Crystal record: Co3Al4 (C2/m)

Co3Al4 was built from Ni3Al4 (C2/m; itself made from Ni3Sn4 by substitution) by replacing Ni by Co.

Structure relaxed by PBE in a DFT program.

Computing times, on virtual CPUs of a shared Intel Xeon (Granite Rapids) server
Method | k-points | One run
PBE | 10×10×8 | 5.4 min on 1 CPU
One run is the wall time to compute the 7-atom cell from scratch, at fixed geometry with those k-points, plus any analysis of its bands, orbitals and charges, which differs between methods.

The density of states is a broadened average over interpolated bands, and can be 20% or more from the value at the Fermi level itself. The properties listed below are for a state with no moment on Co.

The crystal is monoclinic (C2/m). Its primitive cell in POSCAR format:
Co3Al4
1.0
5.6237 -1.9539 -0.2216
5.6237 1.9539 -0.2216
-1.4133 0 4.5928
Al Co
4 3
Direct
0.5765 0.5765 0.2873
0.4235 0.4235 0.7127
0.8307 0.8307 0.2029
0.1693 0.1693 0.7971
0 0 0
0.7842 0.7842 0.6649
0.2158 0.2158 0.3351

Property | PBE
Formation energy (eV/atom) | −0.225
Volume per atom (Å³) | 14.24
Density of states at E_F (states/eV per atom) | 0.87

It has no band gap in PBE, and the states at the Fermi level are mainly Co d. The machine-learned potential MACE-MPA-0 has no result, as it relaxes the parent to another structure.